Crystal record: La2ScYO6 (P21/c)

La2ScYO6 was built from La2ScInO6 (P21/c; itself made from GdScO3 by substitution) by replacing In by Y.

Structure relaxed by PBEsol in a DFT program. Also run on that structure: the hybrid r2SCANh. Relaxed separately: the machine-learned potential MACE-MPA-0 and r2SCAN.

Computing times, on virtual CPUs of a shared Intel Xeon (Granite Rapids) server
Method | k-points | One run
PBEsol | 4×4×3 | 1.7 min on 1 CPU
r2SCAN | 4×4×3 | 2 min on 1 CPU
r2SCANh | 3×2×2 | 12 min on 2 CPUs
MACE-MPA-0 | n/a | under 1 s on 1 CPU
One run is the wall time to compute the 20-atom cell from scratch, at fixed geometry with those k-points, plus any analysis of its bands, orbitals and charges, which differs between methods.

Property | PBEsol | r2SCANh | MACE-MPA-0 | r2SCAN
Band gap (eV) | 4.15 | 5.81 | n/a | 4.74
Formation energy (eV/atom) | −3.560 | n/a | −3.651 | −3.793
Volume per atom (Å³) | 14.00 | n/a | 14.51 | 14.29
Bulk modulus (GPa) | 156 | n/a | 146 | 156
Harmonic-mean electron mass (m_e) | 1.520 | n/a | n/a | n/a
Shear modulus (GPa) | 71 | n/a | 67 | 73

In PBEsol the gap is indirect; the valence edge is mainly O p; the conduction edge is mainly La f, Sc d and Y d.

At 0 K, PBEsol finds no imaginary vibration at the zone centre.

data_La2ScYO6
_symmetry_space_group_name_H-M 'P21/c'
_symmetry_Int_Tables_number 14
_cell_length_a 5.736
_cell_length_b 5.917
_cell_length_c 10.02
_cell_angle_alpha 90
_cell_angle_beta 124.56
_cell_angle_gamma 90
loop_
_atom_site_label
_atom_site_fract_x
_atom_site_fract_y
_atom_site_fract_z
O1 0.8745 0.2062 0.0646
O2 0.2318 0.1923 0.4387
O3 0.6408 0.0479 0.2583
Sc1 0 0 0.5
Y1 0.5 0 0
La1 0.2349 0.95 0.2504

La has 8 O at 2.36 to 2.99 Å; Y has 6 O at 2.22 to 2.25 Å; Sc has 6 O at 2.09 to 2.13 Å.